Relaxed structures from a DFT study of interstitial As in HfO2 (Pca21)

They can include metastable forms and reference structures, such as a clean host or a free molecule. Learned potentials proposed many of the starting structures, and made any amorphous part.

A periodic cell (AsHf64O128, charge +5), relaxed in r2SCAN:
193
Lattice="0 10.0601 10.1175 0 10.0601 -10.1175 -10.4923 10.0601 0" pbc="T T T"
O -3.82 14.896 -8.867
O -6.434 15.297 -8.851
O -1.031 10.122 -8.811
O -1.89 12.841 -8.384
O -7.067 17.958 -8.282
Hf -5.414 13.898 -7.59
Hf -8.002 16.237 -7.573
Hf -0.252 8.755 -7.452
Hf -2.806 11.242 -7.542
O -9.336 20.021 -6.448
O -1.478 10.184 -6.283
O -4.04 14.899 -6.333
O -6.67 15.273 -6.325
O -8.654 17.311 -5.879
O -3.365 12.216 -5.782
O -5.957 12.913 -5.772
O -0.776 12.873 -5.823
O -3.346 17.271 -5.82
O -5.947 17.919 -5.811
O -0.762 7.817 -5.738
O -8.712 22.354 -5.539
Hf -5.097 11.217 -5.058
Hf -7.693 13.883 -5.058
Hf -2.465 13.903 -5.063
Hf -5.073 16.251 -5.071
Hf -7.695 18.901 -5.074
Hf -2.527 8.839 -5.026
Hf -10.315 16.208 -5.033
Hf -10.445 21.282 -5.003
O -9.117 19.896 -3.871
O -1.206 5.201 -3.797
O -3.875 9.84 -3.791
O -6.486 10.232 -3.752
O -1.259 10.2 -3.783
O -9.07 14.893 -3.795
O -3.86 14.865 -3.798
O -6.449 15.257 -3.815
O -1.242 15.252 -3.8
O -3.858 19.922 -3.797
O -6.48 20.29 -3.849
O -9.106 24.927 -3.795
O -4.524 12.207 -3.252
O -1.888 12.866 -3.316
O -9.763 17.243 -3.26
O -4.536 17.245 -3.271
O -7.154 17.919 -3.315
O -1.937 17.925 -3.256
O -7.148 22.961 -3.286
O -1.918 7.865 -3.234
O -7.145 12.892 -3.239
O -9.843 22.217 -3.176
Hf -8.132 11.187 -2.711
Hf -2.756 11.193 -2.599
Hf -5.374 13.916 -2.621
Hf -8.028 16.276 -2.555
Hf -8.048 21.27 -2.556
Hf -0.191 3.854 -2.544
Hf -2.789 6.188 -2.521
Hf -5.416 8.832 -2.528
Hf -0.153 8.87 -2.545
Hf -0.169 13.881 -2.52
Hf -2.809 16.252 -2.542
Hf -5.412 18.947 -2.542
O -1.406 5.208 -1.273
O -3.994 9.844 -1.261
O -1.389 10.245 -1.257
O -9.285 14.892 -1.267
O -4.055 14.858 -1.262
O -6.609 15.197 -1.307
O -1.394 15.297 -1.281
O -9.255 19.89 -1.301
O -4.055 19.909 -1.26
O -6.655 20.285 -1.3
O -9.273 24.937 -1.277
O -6.965 10.226 -1.204
O -1.498 20.317 -1.205
O -3.168 12.346 -0.859
O -8.623 27.284 -0.859
O -5.954 17.898 -0.771
O -0.728 17.927 -0.753
O -3.342 22.311 -0.76
O -0.659 2.852 -0.745
O -3.326 7.199 -0.736
O -5.989 7.879 -0.73
O -0.656 7.872 -0.743
O -8.488 12.296 -0.726
O -0.65 12.951 -0.696
O -8.531 17.199 -0.718
O -3.323 17.235 -0.728
O -8.535 22.272 -0.746
O -5.948 22.973 -0.717
O -5.984 12.537 -0.589
Hf -10.321 26.314 -0.051
Hf -2.453 3.844 -0.01
Hf -5.047 6.168 -0.006
Hf -2.351 8.811 0.011
Hf -10.418 11.243 0.045
Hf -2.361 13.997 0.008
Hf -7.773 14.18 -0.028
Hf -10.333 16.271 0.018
Hf -5.032 16.28 -0.004
Hf -7.677 18.932 -0.015
Hf -2.442 18.915 0.013
Hf -10.277 21.285 -0.017
Hf -5.057 21.288 0.002
Hf -7.698 23.959 0
Hf -7.732 8.58 0.09
Hf -4.469 11.263 0.115
As -7.215 11.396 0.164
O -8.495 10.379 0.995
O -6.086 10.284 1.051
O -6.444 15.178 1.246
O -9.017 19.93 1.238
O -1.198 5.185 1.256
O -3.568 9.915 1.348
O -1.083 10.249 1.306
O -9.058 14.934 1.286
O -3.795 14.906 1.266
O -1.156 15.316 1.273
O -3.759 19.944 1.278
O -6.414 20.285 1.251
O -9.064 25.046 1.263
O -7.202 12.665 1.497
O -9.587 27.612 1.562
O -4.484 7.234 1.762
O -1.84 7.828 1.772
O -1.856 12.931 1.765
O -9.748 17.262 1.79
O -4.523 17.25 1.792
O -7.127 17.913 1.788
O -1.901 17.884 1.826
O -9.724 22.317 1.779
O -4.53 22.285 1.813
O -7.152 22.987 1.811
O -9.777 12.26 1.898
O -4.372 12.301 1.862
Hf -2.781 6.189 2.525
Hf -0.125 8.865 2.535
Hf -5.341 13.943 2.536
Hf -0.139 13.9 2.518
Hf -2.787 16.236 2.548
Hf -5.401 18.939 2.523
Hf -8.02 21.283 2.517
Hf -0.207 3.852 2.552
Hf -5.316 8.857 2.574
Hf -8.039 16.308 2.578
Hf -2.625 11.299 2.669
Hf -8.076 11.442 2.951
O -6.687 10.154 3.705
O -1.43 5.196 3.791
O -4.032 9.897 3.816
O -1.389 10.189 3.847
O -9.278 14.879 3.796
O -4.054 14.857 3.798
O -6.624 15.247 3.778
O -1.407 15.242 3.8
O -9.265 19.925 3.766
O -4.065 19.909 3.807
O -6.654 20.296 3.801
O -9.272 24.96 3.788
O -6.208 12.724 4.047
O -0.772 12.825 4.246
O -0.714 7.853 4.334
O -8.583 17.241 4.339
O -3.352 17.221 4.33
O -5.965 17.919 4.314
O -3.382 12.259 4.385
O -8.586 22.27 4.354
Hf -7.684 18.916 5.037
Hf -10.339 21.254 5.033
Hf -2.454 8.846 5.092
Hf -5.082 11.216 5.061
Hf -2.447 13.912 5.092
Hf -7.695 13.99 5.111
Hf -10.359 16.249 5.072
Hf -5.077 16.262 5.06
O -3.833 14.911 6.316
O -6.458 15.257 6.308
O -9.114 19.876 6.263
O -1.22 10.246 6.357
O -4.556 12.236 6.822
O -9.798 17.243 6.846
O -7.147 17.923 6.848
O -9.788 22.306 6.821
O -1.907 12.908 6.865
O -4.542 17.273 6.854
Hf -8.049 16.225 7.54
Hf -0.197 8.864 7.601
Hf -2.808 11.216 7.59
Hf -5.416 13.89 7.618
O -4.03 14.897 8.845
O -6.662 15.273 8.843
O -9.452 20.061 8.807

A periodic cell (AsHf64O128, charge -2, atomic moments summing to 0.8 μB), relaxed in r2SCAN:
193
Lattice="0 10.0601 10.1175 0 10.0601 -10.1175 -10.4923 10.0601 0" pbc="T T T"
O -9.422 19.517 -9.168
O -1.457 10.358 -8.929
O -3.836 14.868 -8.9
O -6.462 15.289 -8.864
O -7.169 17.962 -8.292
O -2.139 13.085 -7.895
Hf -0.161 8.972 -7.623
Hf -5.412 13.925 -7.602
Hf -8.053 16.257 -7.577
Hf -2.859 11.223 -7.544
O -1.43 10.23 -6.318
O -4.04 14.905 -6.333
O -6.66 15.242 -6.338
O -9.139 19.797 -6.306
O -5.939 12.918 -5.764
O -3.341 17.281 -5.774
O -5.958 17.865 -5.806
O -0.694 7.909 -5.743
O -8.525 17.192 -5.715
O -3.32 12.174 -5.635
O -0.658 13.045 -5.516
O -8.417 22.225 -5.427
Hf -7.705 13.906 -5.073
Hf -10.313 16.284 -5.094
Hf -10.281 21.298 -5.093
Hf -2.438 8.889 -5.037
Hf -5.088 11.234 -5.032
Hf -2.453 13.899 -5.033
Hf -5.066 16.239 -5.048
Hf -7.689 18.9 -5.021
O -1.217 5.256 -3.821
O -3.838 9.861 -3.777
O -6.457 10.235 -3.774
O -1.202 10.269 -3.807
O -9.081 14.917 -3.826
O -3.839 14.901 -3.789
O -6.465 15.286 -3.802
O -1.214 15.295 -3.765
O -9.081 19.925 -3.788
O -3.776 19.961 -3.771
O -9.078 24.975 -3.762
O -6.426 20.327 -3.733
O -7.161 12.925 -3.269
O -9.794 17.273 -3.255
O -1.92 17.917 -3.298
O -1.927 7.896 -3.219
O -4.576 12.212 -3.2
O -1.98 12.955 -3.155
O -4.55 17.275 -3.243
O -7.163 17.952 -3.209
O -9.817 22.27 -3.165
O -7.131 23.017 -3.201
Hf -0.21 3.842 -2.639
Hf -8.06 11.227 -2.568
Hf -8.05 21.309 -2.551
Hf -2.789 6.177 -2.503
Hf -5.428 8.871 -2.499
Hf -0.182 8.895 -2.539
Hf -2.813 11.231 -2.526
Hf -5.441 13.913 -2.533
Hf -0.198 13.909 -2.516
Hf -8.067 16.265 -2.549
Hf -2.797 16.26 -2.53
Hf -5.397 18.969 -2.494
O -1.051 2.43 -1.375
O -4.054 9.872 -1.254
O -1.428 10.241 -1.274
O -9.323 14.889 -1.305
O -4.068 14.894 -1.269
O -6.694 15.284 -1.281
O -1.449 15.262 -1.261
O -9.293 19.929 -1.276
O -1.476 20.127 -1.299
O -9.318 24.977 -1.253
O -1.395 5.11 -1.244
O -6.679 10.264 -1.226
O -4.064 19.988 -1.249
O -6.692 20.318 -1.247
O -8.657 12.267 -0.8
O -0.743 17.879 -0.758
O -3.317 7.207 -0.714
O -5.953 7.868 -0.724
O -0.713 7.875 -0.708
O -3.359 12.216 -0.697
O -5.996 12.923 -0.736
O -0.721 12.92 -0.694
O -8.591 17.258 -0.728
O -3.361 17.262 -0.742
O -5.963 17.972 -0.701
O -8.574 22.291 -0.719
O -5.946 22.996 -0.702
O -8.579 27.327 -0.702
O -3.355 22.305 -0.553
Hf -10.411 11.211 -0.131
Hf -7.762 13.935 -0.051
Hf -5.066 6.171 -0.017
Hf -7.74 8.904 0.045
Hf -2.461 8.889 0.007
Hf -5.107 11.243 -0.005
Hf -2.464 13.909 -0.017
Hf -10.317 16.249 0.006
Hf -5.087 16.284 -0.027
Hf -2.515 18.947 0.014
Hf -7.73 18.955 -0.01
Hf -10.325 21.294 -0.019
Hf -5.119 21.298 0.03
Hf -7.708 23.975 0.001
Hf -10.334 26.346 0.036
Hf -2.213 3.721 0.164
O -0.279 3.162 0.672
O -1.233 10.277 1.245
O -3.831 14.926 1.241
O -1.234 15.277 1.24
O -9.113 19.934 1.236
O -1.285 5.396 1.315
O -3.871 9.875 1.261
O -9.025 15.004 1.27
O -6.44 15.378 1.25
O -3.945 19.884 1.276
O -6.519 20.319 1.267
O -9.072 24.947 1.257
O -6.495 10.291 1.364
O -7.091 13.071 1.717
O -4.548 7.183 1.796
O -1.964 7.951 1.849
O -4.575 12.253 1.792
O -1.945 12.935 1.804
O -9.791 17.29 1.826
O -4.536 17.273 1.805
O -7.181 17.978 1.817
O -1.896 17.975 1.794
O -9.794 22.294 1.779
O -7.173 22.987 1.801
O -4.615 22.233 1.887
O -9.835 27.227 1.937
As -9.78 11.766 2.29
Hf -2.835 6.213 2.52
Hf -5.398 8.84 2.549
Hf -0.191 8.903 2.516
Hf -2.813 11.241 2.512
Hf -0.164 13.927 2.494
Hf -5.369 14.029 2.455
Hf -8.023 16.294 2.548
Hf -2.778 16.313 2.503
Hf -5.438 18.964 2.521
Hf -8.053 21.295 2.507
Hf -0.272 4.021 2.622
Hf -7.38 11.549 2.929
O -1.393 15.324 3.748
O -9.284 19.937 3.748
O -3.97 9.857 3.799
O -1.411 10.282 3.781
O -9.264 14.92 3.83
O -4.037 14.939 3.765
O -6.626 15.254 3.795
O -4.052 19.93 3.808
O -6.666 20.313 3.795
O -9.281 24.938 3.777
O -1.432 5.306 3.852
O -6.443 10.126 3.959
O -6.045 12.765 4.142
O -0.682 7.923 4.35
O -3.379 12.277 4.278
O -0.704 12.933 4.251
O -3.314 17.275 4.323
O -5.95 17.943 4.334
O -8.564 22.296 4.283
O -8.567 17.265 4.363
Hf -2.453 13.959 4.958
Hf -10.323 21.306 5.016
Hf -2.435 8.899 5.061
Hf -10.331 16.294 5.092
Hf -5.048 16.293 5.067
Hf -7.697 18.956 5.052
Hf -4.943 11.186 5.155
Hf -7.695 13.99 5.15
O -9.065 19.946 6.244
O -1.165 10.265 6.324
O -3.818 14.919 6.279
O -6.437 15.291 6.321
O -1.933 12.929 6.599
O -9.729 22.342 6.727
O -4.484 12.266 6.92
O -9.779 17.261 6.872
O -4.527 17.271 6.865
O -7.166 17.945 6.87
Hf -0.198 8.866 7.572
Hf -5.397 13.938 7.619
Hf -8.052 16.29 7.633
Hf -2.653 11.399 7.719
O -9.298 19.977 8.699
O -4.074 14.967 8.79
O -6.684 15.275 8.851

A periodic cell (AsHf64O128, atomic moments summing to 0.8 μB), relaxed in r2SCAN:
193
Lattice="0 10.0601 10.1175 0 10.0601 -10.1175 -10.4923 10.0601 0" pbc="T T T"
O -1.206 10.238 -8.938
O -6.453 15.29 -8.859
O -3.846 14.896 -8.848
O -7.167 17.962 -8.311
O -2.005 12.946 -8.197
Hf -0.175 8.897 -7.603
Hf -2.823 11.21 -7.592
Hf -5.427 13.919 -7.589
Hf -8.044 16.268 -7.596
O -9.86 22.249 -7.359
O -1.395 10.267 -6.363
O -4.09 14.917 -6.3
O -6.679 15.278 -6.336
O -9.225 19.851 -6.343
O -1.555 15.348 -6.175
O -0.708 7.895 -5.801
O -3.333 12.222 -5.768
O -5.956 12.913 -5.801
O -8.568 17.236 -5.766
O -3.38 17.303 -5.788
O -5.97 17.954 -5.798
O -8.398 22.163 -5.469
O -0.789 13.012 -5.44
Hf -2.433 8.901 -5.058
Hf -5.076 11.237 -5.074
Hf -7.701 13.919 -5.078
Hf -10.322 16.268 -5.068
Hf -7.705 18.933 -5.054
Hf -10.271 21.316 -5.101
Hf -5.11 16.289 -5.05
Hf -2.578 13.9 -4.917
O -1.2 5.22 -3.779
O -3.836 9.868 -3.807
O -6.439 10.218 -3.834
O -1.207 10.273 -3.826
O -9.089 14.884 -3.804
O -6.48 15.282 -3.805
O -9.108 19.917 -3.813
O -3.839 19.938 -3.81
O -6.463 20.31 -3.808
O -9.074 24.956 -3.798
O -3.895 14.938 -3.748
O -1.234 15.297 -3.733
O -1.915 7.892 -3.253
O -4.536 12.248 -3.276
O -7.132 12.901 -3.312
O -9.796 17.262 -3.276
O -7.167 17.943 -3.256
O -1.928 17.924 -3.29
O -4.545 17.28 -3.244
O -9.826 22.272 -3.195
O -7.149 23.026 -3.171
O -2.005 12.978 -3.094
Hf -0.148 3.838 -2.562
Hf -8.001 11.209 -2.624
Hf -8.058 21.31 -2.567
Hf -2.763 6.192 -2.507
Hf -5.396 8.878 -2.548
Hf -0.165 8.895 -2.54
Hf -2.794 11.218 -2.516
Hf -5.44 13.921 -2.527
Hf -0.182 13.915 -2.516
Hf -8.067 16.267 -2.528
Hf -2.802 16.26 -2.51
Hf -5.429 18.952 -2.528
O -4.011 9.851 -1.282
O -6.603 10.235 -1.304
O -1.399 10.247 -1.287
O -9.3 14.869 -1.267
O -4.037 14.89 -1.253
O -6.663 15.293 -1.278
O -4.048 19.943 -1.275
O -9.277 19.951 -1.295
O -6.667 20.323 -1.289
O -9.278 24.956 -1.275
O -1.398 5.153 -1.221
O -1.408 15.306 -1.234
O -8.502 12.146 -0.927
O -0.715 2.709 -0.817
O -8.604 17.315 -0.789
O -3.311 7.187 -0.708
O -5.927 7.878 -0.732
O -0.702 7.884 -0.713
O -3.322 12.206 -0.69
O -5.93 12.914 -0.73
O -0.688 12.942 -0.685
O -3.317 17.254 -0.725
O -5.946 17.952 -0.724
O -0.668 17.984 -0.724
O -8.554 22.294 -0.72
O -3.304 22.295 -0.71
O -5.924 22.998 -0.696
O -8.526 27.268 -0.683
Hf -10.337 10.827 -0.29
Hf -2.453 3.861 0.048
Hf -5.065 6.188 -0.004
Hf -7.64 8.86 -0.029
Hf -2.434 8.885 -0.005
Hf -5.068 11.216 -0.018
Hf -7.654 13.903 -0.006
Hf -2.443 13.915 0.001
Hf -5.071 16.253 0.007
Hf -2.483 18.918 -0.01
Hf -7.702 18.963 -0.038
Hf -10.305 21.304 -0.018
Hf -5.081 21.302 -0.007
Hf -7.694 23.979 -0.004
Hf -10.308 26.329 -0.003
Hf -10.286 16.274 0.069
As -10.001 12.882 0.916
O -8.789 15.251 1.134
O -9.098 9.925 1.194
O -3.841 9.871 1.246
O -6.458 10.238 1.248
O -1.213 10.271 1.231
O -9.072 19.949 1.226
O -3.839 19.922 1.248
O -6.453 20.318 1.24
O -3.772 14.914 1.274
O -6.324 15.21 1.261
O -1.183 15.289 1.277
O -9.071 24.97 1.256
O -1.25 5.312 1.369
O -4.557 7.203 1.793
O -1.954 7.94 1.844
O -4.564 12.226 1.802
O -7.231 12.902 1.841
O -1.924 12.929 1.819
O -9.797 17.328 1.85
O -4.523 17.274 1.798
O -7.143 17.962 1.768
O -1.915 17.957 1.795
O -9.786 22.295 1.802
O -4.561 22.277 1.815
O -7.171 22.991 1.802
O -9.782 27.343 1.81
Hf -2.838 6.247 2.538
Hf -5.413 8.892 2.516
Hf -0.182 8.923 2.516
Hf -2.803 11.244 2.505
Hf -0.167 13.918 2.522
Hf -2.777 16.271 2.533
Hf -5.412 18.954 2.505
Hf -8.038 21.297 2.506
Hf -8.01 11.191 2.605
Hf -5.385 13.909 2.552
Hf -7.981 16.336 2.578
Hf -0.413 3.945 2.913
O -9.276 19.941 3.741
O -4.039 9.885 3.776
O -6.628 10.244 3.784
O -1.426 10.267 3.758
O -9.316 14.932 3.793
O -4.029 14.914 3.795
O -6.653 15.269 3.798
O -1.415 15.287 3.802
O -4.032 19.93 3.78
O -6.652 20.304 3.765
O -9.292 24.964 3.78
O -3.33 12.24 4.328
O -0.705 12.929 4.33
O -3.325 17.278 4.344
O -5.962 17.921 4.295
O -8.57 22.291 4.315
O -0.707 7.916 4.368
O -5.924 12.929 4.357
O -8.598 17.274 4.388
Hf -2.474 8.91 5.022
Hf -7.684 18.947 5.038
Hf -10.323 21.292 5.014
Hf -5.074 11.233 5.056
Hf -7.665 13.914 5.109
Hf -2.445 13.917 5.055
Hf -10.337 16.296 5.11
Hf -5.054 16.269 5.063
O -9.108 19.901 6.236
O -1.229 10.252 6.263
O -3.813 14.9 6.33
O -6.436 15.279 6.324
O -1.915 12.912 6.846
O -9.786 22.261 6.813
O -4.546 12.232 6.87
O -9.78 17.216 6.893
O -4.521 17.243 6.879
O -7.154 17.936 6.858
Hf -0.206 8.826 7.46
Hf -2.817 11.251 7.559
Hf -5.396 13.925 7.604
Hf -8.016 16.247 7.599
O -1.463 10.146 8.727
O -9.155 19.721 8.687
O -6.632 15.28 8.848
O -4.008 14.89 8.868

A periodic cell (AsHf64O128, charge +2, atomic moments summing to 0.8 μB), relaxed in r2SCAN:
193
Lattice="0 10.0601 10.1175 0 10.0601 -10.1175 -10.4923 10.0601 0" pbc="T T T"
O -1.295 10.296 -8.876
O -3.868 14.906 -8.86
O -6.476 15.301 -8.853
O -9.312 19.87 -8.891
O -1.971 12.977 -8.273
O -7.188 17.974 -8.272
Hf -0.32 8.804 -7.576
Hf -2.82 11.247 -7.582
Hf -5.437 13.92 -7.584
Hf -8.06 16.249 -7.57
As -9.076 21.152 -7.572
O -1.457 10.214 -6.317
O -4.031 14.888 -6.33
O -6.67 15.254 -6.328
O -9.335 19.698 -6.209
O -6.557 20.188 -6.154
O -0.78 7.82 -5.793
O -5.954 12.918 -5.768
O -0.69 12.908 -5.805
O -3.346 17.264 -5.79
O -5.964 17.858 -5.771
O -3.331 12.223 -5.743
O -8.562 17.196 -5.726
O -8.517 22.27 -5.659
Hf -7.702 13.907 -5.052
Hf -2.444 13.898 -5.055
Hf -10.329 16.245 -5.056
Hf -2.48 8.892 -5.033
Hf -5.089 11.237 -5.045
Hf -5.067 16.207 -5.038
Hf -7.703 18.874 -4.982
Hf -10.327 21.294 -5.007
O -1.222 5.222 -3.795
O -3.844 9.875 -3.783
O -6.464 10.247 -3.776
O -1.21 10.243 -3.786
O -9.094 14.89 -3.798
O -3.828 14.881 -3.794
O -6.461 15.263 -3.794
O -1.204 15.266 -3.797
O -9.06 19.94 -3.757
O -3.789 19.928 -3.751
O -9.076 24.961 -3.791
O -6.425 20.286 -3.708
O -9.797 17.273 -3.256
O -1.905 17.926 -3.259
O -7.138 22.974 -3.266
O -1.927 7.896 -3.228
O -4.554 12.219 -3.205
O -7.169 12.916 -3.24
O -1.914 12.911 -3.248
O -4.544 17.252 -3.24
O -7.159 17.928 -3.205
O -9.799 22.295 -3.22
Hf -0.187 3.865 -2.544
Hf -2.793 6.213 -2.511
Hf -5.436 8.889 -2.522
Hf -0.174 8.89 -2.506
Hf -8.048 11.234 -2.531
Hf -2.791 11.232 -2.53
Hf -5.432 13.907 -2.511
Hf -0.174 13.923 -2.513
Hf -8.066 16.254 -2.531
Hf -2.796 16.254 -2.537
Hf -5.416 18.922 -2.469
Hf -8.036 21.301 -2.503
O -1.419 5.232 -1.262
O -4.029 9.853 -1.272
O -1.424 10.271 -1.255
O -9.307 14.915 -1.278
O -4.037 14.903 -1.267
O -6.672 15.286 -1.285
O -1.416 15.295 -1.267
O -9.291 24.984 -1.263
O -6.656 10.263 -1.23
O -9.294 19.944 -1.247
O -4.045 19.951 -1.248
O -6.68 20.317 -1.225
O -0.778 2.849 -0.791
O -8.613 12.25 -0.753
O -3.342 7.208 -0.702
O -5.978 7.896 -0.699
O -0.72 7.919 -0.704
O -3.347 12.24 -0.698
O -5.985 12.927 -0.677
O -0.723 12.938 -0.702
O -8.59 17.275 -0.723
O -3.343 17.291 -0.747
O -5.971 17.977 -0.685
O -0.717 17.964 -0.704
O -8.591 22.313 -0.714
O -3.337 22.29 -0.69
O -5.963 22.992 -0.712
O -8.579 27.34 -0.693
Hf -10.409 11.218 -0.15
Hf -5.047 11.217 -0.075
Hf -2.482 3.868 0.011
Hf -5.082 6.188 -0.012
Hf -7.683 8.867 0.034
Hf -2.456 8.902 0.021
Hf -2.443 13.93 -0.012
Hf -7.762 13.956 -0.045
Hf -10.336 16.29 -0.01
Hf -5.068 16.312 -0.043
Hf -7.731 18.967 0.03
Hf -2.491 18.976 -0.011
Hf -10.331 21.303 0.01
Hf -5.105 21.301 0.024
Hf -7.712 23.985 0.018
Hf -10.336 26.334 0.013
O -3.842 14.937 1.247
O -9.136 14.967 1.238
O -6.488 15.462 1.215
O -1.253 5.267 1.259
O -3.805 9.949 1.276
O -6.344 10.213 1.292
O -1.209 10.266 1.277
O -1.233 15.28 1.263
O -3.874 19.922 1.273
O -9.099 19.956 1.272
O -6.48 20.33 1.286
O -9.099 24.964 1.264
O -9.926 12.378 1.553
O -4.538 7.181 1.79
O -1.945 7.911 1.835
O -2.007 12.929 1.821
O -7.254 13.272 1.841
O -9.807 17.289 1.809
O -4.56 17.253 1.833
O -1.974 17.943 1.778
O -9.815 22.303 1.821
O -4.565 22.29 1.826
O -7.184 22.991 1.817
O -4.782 12.264 1.896
O -7.206 18.004 1.859
O -9.821 27.294 1.851
Hf -0.235 3.961 2.531
Hf -2.804 6.202 2.53
Hf -0.178 8.907 2.531
Hf -0.194 13.916 2.536
Hf -5.375 14.243 2.464
Hf -8.075 16.303 2.522
Hf -5.436 18.959 2.543
Hf -8.053 21.303 2.545
Hf -5.38 8.759 2.604
Hf -2.78 11.228 2.578
Hf -2.793 16.283 2.558
Hf -6.649 11.663 2.731
O -1.416 5.235 3.796
O -4.019 9.855 3.824
O -1.421 10.253 3.796
O -9.286 14.904 3.791
O -4.033 14.94 3.812
O -6.638 15.302 3.79
O -1.43 15.264 3.793
O -9.296 19.935 3.797
O -4.064 19.944 3.803
O -6.676 20.321 3.811
O -9.301 24.942 3.785
O -5.932 12.845 4.248
O -0.704 7.891 4.348
O -0.722 12.91 4.334
O -3.351 17.277 4.348
O -3.334 12.222 4.381
O -8.58 17.26 4.353
O -5.959 17.967 4.369
O -8.583 22.289 4.356
Hf -2.427 8.861 5.066
Hf -7.72 13.948 5.088
Hf -2.453 13.919 5.071
Hf -10.319 16.272 5.072
Hf -5.078 16.308 5.102
Hf -7.708 18.956 5.062
Hf -10.324 21.296 5.071
Hf -4.971 11.168 5.231
O -1.198 10.235 6.323
O -3.841 14.908 6.33
O -6.465 15.28 6.322
O -9.081 19.928 6.321
O -1.92 12.92 6.848
O -4.519 12.246 6.919
O -9.784 17.249 6.878
O -4.549 17.269 6.894
O -7.169 17.948 6.883
O -9.8 22.284 6.879
Hf -0.167 8.863 7.579
Hf -2.774 11.265 7.624
Hf -5.433 13.937 7.61
Hf -8.046 16.272 7.605
O -1.422 10.233 8.824
O -9.273 19.92 8.836
O -4.038 14.901 8.855
O -6.661 15.287 8.851
